Computed properties of CsRbK4Te2H2 (I4/mmm)

CsRbK4Te2H2 was derived from RbK2TeH (P4/mmm) by replacing 50% of the Rb by Cs in an ordered pattern.

The geometry is from r2SCAN (our DFT code, 500 eV cutoff) under symmetry constraints. Single-point runs followed with the hybrid HSE06 (VASP) and the hybrid r2SCAN0+SOC (our DFT code). Values from PBEsol (our DFT code) follow a separate relaxation.

Computing times, on virtual CPUs of a shared AMD EPYC server
Method | k-points | One run
r2SCAN (our DFT code) | 5×5×5 | 50 s on 1 CPU
PBEsol (our DFT code) | 5×5×5 | 24 s on 1 CPU
revTPSS (VASP) | 5×5×5 | not given
mTASK (VASP) | 5×5×5 | not given
HSE06 (VASP) | 3×3×3 | not given
r2SCAN0+SOC (our DFT code) | 3×3×3 | 2.5 min on 6 CPUs
One run is the wall time to compute the 10-atom cell from scratch, at fixed geometry with those k-points, plus any analysis of its bands, orbitals and charges, which differs between methods.

r2SCAN0 is a global hybrid on r2SCAN. r2SCAN0 typically makes a semiconductor's gap 0.7 eV too wide.

data_CsRbK4Te2H2
_symmetry_space_group_name_H-M 'I4/mmm'
_symmetry_Int_Tables_number 139
_cell_length_a 7.729
_cell_length_b 7.729
_cell_length_c 11.213
_cell_angle_alpha 90
_cell_angle_beta 90
_cell_angle_gamma 90
loop_
_atom_site_label
_atom_site_fract_x
_atom_site_fract_y
_atom_site_fract_z
H1 0 0 0.2578
K1 0.25 0.25 0.25
Cs1 0 0 0
Rb1 0 0 0.5
Te1 0 0.5 0

Cs has 2 H at 2.89 and 4 Te at 3.86 Å; Rb has 2 H at 2.72 and 4 Te at 3.86 Å.

At 0 K, r2SCAN finds a vibration that is very soft or unstable.

Property | Method and value
Band gap (eV) | r2SCAN gives 2.85, HSE06 gives 3.22, PBEsol gives 2.33, r2SCAN0+SOC gives 3.90
Formation energy (eV/atom) | r2SCAN gives −0.840, PBEsol gives −0.679
Volume per atom (Å³) | r2SCAN gives 33.49, PBEsol gives 32.27
Bulk modulus (GPa) | PBEsol gives 16
Harmonic-mean electron mass (m_e) | r2SCAN gives 0.462, PBEsol gives 0.447
Harmonic-mean hole mass (m_e) | r2SCAN gives 0.80, PBEsol gives 0.69

In r2SCAN the gap is direct in this ordered cell; the valence edge is mainly Te p. mTASK in the program VASP disagrees on the band gap, giving 5.35 eV.